Relaxed structures: K3Sb

In K3Sb at 2 GPa, every K atom was replaced by Rb or Cs. Each began in the structure of K3Sb, and the atoms and the lattice relaxed at 2 GPa within its symmetry.

K3Sb (Fm-3m), at 2 GPa, relaxed in LDA (Quantum ESPRESSO):
{"group": "Fm-3m", "cell": {"a": 7.899}, "sites": [["K", "4b", 0, 0, 0.5], ["K", "8c", 0.25, 0.25, 0.25], ["Sb", "4a", 0, 0, 0]]}

K3Sb (Fm-3m), at 2 GPa, relaxed in PBE+D3 (GPAW):
{"group": "Fm-3m", "cell": {"a": 8.129}, "sites": [["K", "4b", 0, 0, 0.5], ["K", "8c", 0.25, 0.25, 0.25], ["Sb", "4a", 0, 0, 0]]}

Rb3Sb (Fm-3m), at 2 GPa, relaxed in LDA (Quantum ESPRESSO):
{"group": "Fm-3m", "cell": {"a": 8.231}, "sites": [["Rb", "4b", 0, 0, 0.5], ["Rb", "8c", 0.25, 0.25, 0.25], ["Sb", "4a", 0, 0, 0]]}

Rb3Sb (Fm-3m), at 2 GPa, relaxed in PBE+D3 (GPAW):
{"group": "Fm-3m", "cell": {"a": 8.462}, "sites": [["Rb", "4b", 0, 0, 0.5], ["Rb", "8c", 0.25, 0.25, 0.25], ["Sb", "4a", 0, 0, 0]]}

Rb3Sb (Fm-3m), at 2 GPa, relaxed in r2SCAN (our DFT code):
{"group": "Fm-3m", "cell": {"a": 8.498}, "sites": [["Rb", "4b", 0, 0, 0.5], ["Rb", "8c", 0.25, 0.25, 0.25], ["Sb", "4a", 0, 0, 0]]}

Cs3Sb (Fm-3m), at 2 GPa, relaxed in LDA (Quantum ESPRESSO):
{"group": "Fm-3m", "cell": {"a": 8.493}, "sites": [["Cs", "4b", 0, 0, 0.5], ["Cs", "8c", 0.25, 0.25, 0.25], ["Sb", "4a", 0, 0, 0]]}

Cs3Sb (Fm-3m), at 2 GPa, relaxed in PBE+D3 (GPAW):
{"group": "Fm-3m", "cell": {"a": 8.787}, "sites": [["Cs", "4b", 0, 0, 0.5], ["Cs", "8c", 0.25, 0.25, 0.25], ["Sb", "4a", 0, 0, 0]]}

Cs3Sb (Fm-3m), at 2 GPa, relaxed in r2SCAN (our DFT code):
{"group": "Fm-3m", "cell": {"a": 8.839}, "sites": [["Cs", "4b", 0, 0, 0.5], ["Cs", "8c", 0.25, 0.25, 0.25], ["Sb", "4a", 0, 0, 0]]}
